Crystal record: Ba2InSbS5 (Cmc21)

This crystal was built from Ba2InSbSe5 (Cmc21) by replacing Se by S.

Method
Structure relaxed by PBEsol in the program Quantum ESPRESSO. Also run on that structure: the hybrid HSE06@PBE (GPAW). Relaxed separately: the machine-learned potential MACE-MPA-0.

Computing times, on virtual CPUs of a shared server
Method | k-points | One run
PBEsol (Quantum ESPRESSO) | 5×5×2 | 3.7 min on 16 CPUs
HSE06@PBE (GPAW) | 3×3×1 | not given
MACE-MPA-0 | n/a | under 1 s on 1 CPU
One run is the wall time to compute the 18-atom cell from scratch, at fixed geometry with those k-points, plus any analysis of its bands, orbitals and charges, which differs between methods.

The formation energy's elemental references include the S8 molecule.

Structure
The crystal is orthorhombic, Cmc21 (No. 36), with a = 4.124 Å, b = 18.122 Å, c = 12.601 Å. Its sites are S 4a (0, 0.0450, 0.5587), 4a (0, 0.2835, 0.1609), 4a (0, 0.6875, 0.3684), 4a (0, 0.6455, 0.0009), 4a (0, 0.4959, 0.2788); In 4a (0, 0.5587, 0.4491); Sb 4a (0, 0.2182, 0.5217); Ba 4a (0, 0.1128, 0.1879), 4a (0, 0.1310, 0.8085). Ba has 8 S at 3.11 to 3.51 Å; In has 4 S at 2.43 to 2.55 Å; Sb has 6 S at 2.48 to 3.17 Å.

Stability
At 0 K, MACE-MPA-0 finds it unstable, with imaginary vibration at the zone centre (down to 68i cm⁻¹).

Properties
Method | Band gap (eV) | Formation energy (eV/atom) | Volume per atom (Å³)
PBEsol | 1.06 | −1.274 | 26.16
HSE06@PBE | 1.82 | n/a | n/a
MACE-MPA-0 | n/a | −1.219 | 27.98

In PBEsol the gap is indirect; the valence edge is mainly S p; the conduction edge is mainly In s and S p.